Relaxed structures: Ta2Mo3C2N3

In Ta2Mo3C2N3, every Mo atom was replaced by Ti, V or Ru. Each began in the structure of Ta2Mo3C2N3, and the atoms and the lattice relaxed within its symmetry.

Ta2Ti3C2N3 (P3m1), spin-polarized, relaxed in PBEsol:
{"group": "P3m1", "cell": {"a": 2.944, "c": 13.755}, "sites": [["C", "1a", 0, 0, 0.1041], ["C", "1a", 0, 0, 0.7004], ["N", "1a", 0, 0, 0.3026], ["N", "1a", 0, 0, 0.4946], ["N", "1a", 0, 0, 0.8991], ["Ta", "1b", "1/3", "2/3", 0.0022], ["Ta", "1b", "1/3", "2/3", 0.5988], ["Ti", "1b", "1/3", "2/3", 0.2025], ["Ti", "1b", "1/3", "2/3", 0.3964], ["Ti", "1b", "1/3", "2/3", 0.7992]]}

Ta2V3C2N3 (P3m1), relaxed in PBEsol:
{"group": "P3m1", "cell": {"a": 2.852, "c": 13.598}, "sites": [["C", "1a", 0, 0, 0.1104], ["C", "1a", 0, 0, 0.7052], ["N", "1a", 0, 0, 0.3022], ["N", "1a", 0, 0, 0.4894], ["N", "1a", 0, 0, 0.8956], ["Ta", "1b", "1/3", "2/3", 0.0022], ["Ta", "1b", "1/3", "2/3", 0.5978], ["V", "1b", "1/3", "2/3", 0.2037], ["V", "1b", "1/3", "2/3", 0.3947], ["V", "1b", "1/3", "2/3", 0.7988]]}

Ta2Ru3C2N3 (P3m1), unstable to distortion according to a learned potential, relaxed in PBEsol:
{"group": "P3m1", "cell": {"a": 2.938, "c": 14.178}, "sites": [["C", "1a", 0, 0, 0.106], ["C", "1a", 0, 0, 0.7084], ["N", "1a", 0, 0, 0.3209], ["N", "1a", 0, 0, 0.5083], ["N", "1a", 0, 0, 0.9053], ["Ru", "1b", "1/3", "2/3", 0.1879], ["Ru", "1b", "1/3", "2/3", 0.3842], ["Ru", "1b", "1/3", "2/3", 0.7905], ["Ta", "1b", "1/3", "2/3", 0.5951], ["Ta", "1b", "1/3", "2/3", 0.9934]]}

Ta2Ti3C2N3 (P3m1), held on the lattice of Ta2Mo3C2N3, spin-polarized, relaxed in r2SCAN:
{"group": "P3m1", "cell": {"a": 2.921, "c": 14.219}, "sites": [["C", "1a", 0, 0, 0.1034], ["C", "1a", 0, 0, 0.7006], ["N", "1a", 0, 0, 0.3022], ["N", "1a", 0, 0, 0.496], ["N", "1a", 0, 0, 0.8995], ["Ta", "1b", "1/3", "2/3", 0.002], ["Ta", "1b", "1/3", "2/3", 0.5995], ["Ti", "1b", "1/3", "2/3", 0.2012], ["Ti", "1b", "1/3", "2/3", 0.3968], ["Ti", "1b", "1/3", "2/3", 0.7988]]}

Ta2Ti3C2N3 (P3m1), held on the lattice of Ta2Mo3C2N3, spin-polarized, relaxed in PBEsol:
{"group": "P3m1", "cell": {"a": 2.905, "c": 14.146}, "sites": [["C", "1a", 0, 0, 0.1041], ["C", "1a", 0, 0, 0.7006], ["N", "1a", 0, 0, 0.3028], ["N", "1a", 0, 0, 0.4948], ["N", "1a", 0, 0, 0.8992], ["Ta", "1b", "1/3", "2/3", 0.002], ["Ta", "1b", "1/3", "2/3", 0.5988], ["Ti", "1b", "1/3", "2/3", 0.2021], ["Ti", "1b", "1/3", "2/3", 0.3966], ["Ti", "1b", "1/3", "2/3", 0.7989]]}
